Magnetic moments of Mg4CrZn9 (C2/m)

The starting structure is that of MnZn13 (C2/m), with Mn replaced by Cr, and the Zn on one of its sites replaced by Mg.

Method
VASP relaxed the atoms and the lattice in PBE, with PBE PAW potentials (Mg, Cr_pv, Zn), a 520 eV cutoff, Gaussian smearing of 0.1 eV and 4×4×4 k-points along the computed cell's own vectors. The spins are collinear and spin–orbit coupling is left out, so no moment has an orbital part. An atom's moment is the part within a sphere round it, so the atoms' moments needn't add up to the cell's. In a test, such moments on V to Ni lay typically 0.2 to 0.4 μB from measured ordered moments. In a test, a search of spin orders like the one below ended with antiparallel spins for three in four known antiferromagnets, and with parallel ones for seven in eight ferromagnets.

Computing times, on virtual CPUs of a shared Intel Xeon server
Method | k-points | Work | Runs | Total CPU time
PBE (VASP) | 4×4×4 | 1 cell of 28 atoms, relaxed | 9 | 12 h
A total includes any relaxation, mostly from another method's geometry, and further runs for band edges, spin states, other properties or references, whose cells and meshes can differ.

The PBE formation energy is against the pure elements, each relaxed by the same method, and has no fitted corrections. In a test on known compounds, such values lay typically 0.05 eV per atom from measured enthalpies, and over 0.18 in one case of ten. It doesn't show whether the crystal is stable against other compounds.

Structure
The crystal is monoclinic (C2/m). Its 28-atom cell in extended XYZ format, in Å:
28
Lattice="0 8.0838 0 -4.9411 4.0419 -5.5988 -6.3137 4.0419 4.8728" pbc="T T T"
Mg -7.875 10.627 0.753
Mg -9.007 9.582 -1.842
Mg -9.007 14.669 -1.842
Mg -7.875 5.541 0.753
Mg -2.248 6.585 1.116
Mg -3.38 5.541 -1.479
Mg -3.38 10.627 -1.479
Mg -2.248 1.499 1.116
Cr -5.284 4.042 -2.981
Cr -5.971 4.042 2.255
Zn -5.177 6.314 1.155
Zn -6.764 9.854 3.355
Zn -6.764 6.314 3.355
Zn -5.177 9.854 1.155
Zn 0 0 0
Zn -6.926 8.084 -0.22
Zn -9.956 12.126 -0.869
Zn -9.168 8.084 0.956
Zn -7.714 12.126 -2.045
Zn -4.491 6.314 -4.081
Zn -6.078 9.854 -1.881
Zn -6.078 6.314 -1.881
Zn -4.491 9.854 -4.081
Zn -5.627 4.042 -0.363
Zn -1.299 4.042 0.143
Zn -4.328 8.084 -0.506
Zn -3.54 4.042 1.319
Zn -2.087 8.084 -1.682

Spin moments in μB, in the same order of atoms:
PBE: 0.01 0.01 0.01 0.01 −0.01 −0.01 −0.01 −0.01 2.44 −2.44 0.02 0.02 0.02 0.02 0.00 −0.01 −0.01 −0.02 −0.02 −0.02 −0.02 −0.02 −0.02 0.00 0.01 0.01 0.02 0.02

Results
Net spin moment of the 28-atom cell: PBE gives 0.00 μB
Formation energy: PBE gives −0.035 eV/atom
Volume: PBE gives 17.16 Å³ per atom

In PBE the state given has antiparallel spins that cancel, and no gap or one of under 0.1 eV. Its spins started with sizes of 3 μB on Cr. The cell was doubled to hold this order. The crystal was first relaxed from a start with parallel spins, and two other patterns of signs were then tried at that geometry. The lower lay 67 meV per atom of Cr below the first state, so it was relaxed in its turn and is the one given. The first had parallel spins, with a net moment of 3.87 μB for this cell. An order that wasn't tried may lie lower. The relaxation kept the symmetry of the atoms and their starting spins. Any distortions of under 0.02 Å were then averaged out.